Relaxed structures: YTaO4

In YTaO4, a fraction x of the Ta atoms was replaced by Nb. Every composition used one cell of 12 atoms with 2 of these sites, and the atoms and the lattice relaxed.

YTaO4 (P2/c), relaxed in SOGGA11 (VASP) (doubtful: this method may have relaxed the cell to another structure than the given one):
{"group": "P2/c", "cell": {"a": 5.111, "b": 5.879, "c": 5.324, "beta": 94.56}, "sites": [["O", "4g", 0.2423, 0.1231, 0.1111], ["O", "4g", 0.2913, 0.4036, 0.5465], ["Ta", "2f", 0.5, 0.3342, 0.25], ["Y", "2e", 0, 0.1948, 0.75]]}

YTaO4 (P2/c), relaxed in HSEsol+SOC (our DFT code):
{"group": "P2/c", "cell": {"a": 5.079, "b": 5.396, "c": 5.258, "beta": 96.6}, "sites": [["O", "4g", 0.2508, 0.0825, 0.0994], ["O", "4g", 0.2684, 0.4385, 0.4926], ["Ta", "2f", 0.5, 0.3055, 0.25], ["Y", "2e", 0, 0.2336, 0.75]]}

Y2TaNbO8 (P2), relaxed in HSE06 (our DFT code):
{"group": "P2", "cell": {"a": 5.105, "b": 5.451, "c": 5.292, "beta": 96.33}, "sites": [["Nb", "1d", 0.5, 0.6983, 0.5], ["O", "2e", 0.2515, 0.9137, 0.3504], ["O", "2e", 0.2518, 0.0843, 0.8485], ["O", "2e", 0.2657, 0.4365, 0.24], ["O", "2e", 0.2703, 0.5626, 0.7416], ["Ta", "1c", 0.5, 0.306, 0], ["Y", "1a", 0, 0.7649, 0], ["Y", "1b", 0, 0.2366, 0.5]]}

Y2TaNbO8 (P2), relaxed in SOGGA11 (VASP) (doubtful: this method may have relaxed the cell to another structure than the given one):
{"group": "P2", "cell": {"a": 5.113, "b": 5.853, "c": 5.301, "beta": 94.82}, "sites": [["Nb", "1d", 0.5, 0.6735, 0.5], ["O", "2e", 0.2429, 0.1185, 0.8582], ["O", "2e", 0.246, 0.8768, 0.3607], ["O", "2e", 0.287, 0.4055, 0.2898], ["O", "2e", 0.2896, 0.592, 0.7898], ["Ta", "1c", 0.5, 0.3311, 0], ["Y", "1a", 0, 0.7999, 0], ["Y", "1b", 0, 0.2099, 0.5]]}

Y2TaNbO8 (P2), relaxed in HSEsol+SOC (our DFT code):
{"group": "P2", "cell": {"a": 5.074, "b": 5.38, "c": 5.256, "beta": 96.37}, "sites": [["Nb", "1d", 0.5, 0.7, 0.5], ["O", "2e", 0.2514, 0.9181, 0.3493], ["O", "2e", 0.2522, 0.0798, 0.8475], ["O", "2e", 0.2645, 0.4396, 0.237], ["O", "2e", 0.2687, 0.5595, 0.7384], ["Ta", "1c", 0.5, 0.3043, 0], ["Y", "1a", 0, 0.7638, 0], ["Y", "1b", 0, 0.2377, 0.5]]}

YNbO4 (P2/c), relaxed in SOGGA11 (VASP):
{"group": "P2/c", "cell": {"a": 5.133, "b": 5.68, "c": 5.294, "beta": 97.21}, "sites": [["Nb", "2f", 0.5, 0.3144, 0.25], ["O", "4g", 0.2504, 0.1046, 0.0998], ["O", "4g", 0.2718, 0.4257, 0.5028], ["Y", "2e", 0, 0.2396, 0.75]]}

YNbO4 (P2/c), relaxed in HSEsol+SOC (our DFT code):
{"group": "P2/c", "cell": {"a": 5.066, "b": 5.369, "c": 5.256, "beta": 96.03}, "sites": [["Nb", "2f", 0.5, 0.2987, 0.25], ["O", "4g", 0.2527, 0.0795, 0.0971], ["O", "4g", 0.2651, 0.4411, 0.4829], ["Y", "2e", 0, 0.2398, 0.75]]}
